Computed properties of MgZr3Pt2AgAl2 (Amm2)

This crystal was derived from MgZr3Pt2PdAl2 (Amm2) by replacing Pd by Ag.

Method
Our DFT code relaxed the cell in r2SCAN, with our DFT code's soft PAW datasets, plane waves to 500 eV, Gaussian smearing of 0.1 eV. A copy was also relaxed with the hybrid HSE06 (our DFT code) and PBEsol (our DFT code).

Computing times, on virtual CPUs of a shared AMD EPYC server
Method | k-points | One run
r2SCAN (our DFT code) | 9×5×5 | 88 s on 1 CPU
r2SCAN (VASP) | 9×5×5 | not given
PBEsol (our DFT code) | 9×5×5 | 54 s on 1 CPU
r2SCAN+SOC (our DFT code) | 9×5×5 | 3.7 min on 4 CPUs
TM (VASP) | 9×5×5 | not given
HSE06 (our DFT code) | 9×5×5 | 58 s on 6 CPUs
HSEsol (our DFT code) | 9×5×5 | 63 s on 6 CPUs
One run is the wall time to compute the 9-atom cell from scratch, at fixed geometry with those k-points, plus any analysis of its bands, orbitals and charges, which differs between methods.

A machine-learned potential finds that this structure, once disturbed, distorts and gains at least 9 meV per atom. HSE06 tends to make a metal's bands too wide and its moments too large, so a GGA is often nearer to measurement. The density of states is a broadened average over interpolated bands, and can be 20% or more from the value at the Fermi level itself.

Properties
Property | r2SCAN | HSE06 | PBEsol
Formation energy (eV/atom) | −0.741 | −0.775 | −0.692
Volume per atom (Å³) | 18.44 | 18.38 | 18.07
Bulk modulus (GPa) | n/a | n/a | 139
Density of states at E_F (states/eV per atom) | 0.35 | 0.26 | 0.42
Shear modulus (GPa) | n/a | n/a | 57
Debye temperature from elasticity (K) | n/a | n/a | 327

It has no band gap in r2SCAN. It has none in HSE06 or HSEsol either. The force field EAM has no result, as it relaxes the crystal to another structure.

Stability
At 0 K, PBEsol finds no imaginary vibration at the zone centre, though the machine-learned potential PET-OMat-S finds it unstable, with imaginary vibration in a supercell of 18 atoms (down to 50i cm⁻¹).

Structure
data_MgZr3Pt2AgAl2
_symmetry_space_group_name_H-M 'Amm2'
_symmetry_Int_Tables_number 38
_cell_length_a 3.601
_cell_length_b 12.65
_cell_length_c 7.288
_cell_angle_alpha 90
_cell_angle_beta 90
_cell_angle_gamma 90
loop_
_atom_site_label
_atom_site_fract_x
_atom_site_fract_y
_atom_site_fract_z
Mg1 0 0 0.9962
Al1 0 0.1325 0.3858
Zr1 0.5 0 0.6605
Zr2 0.5 0.2057 0.0483
Ag1 0.5 0 0.2631
Pt1 0 0.3315 0.2515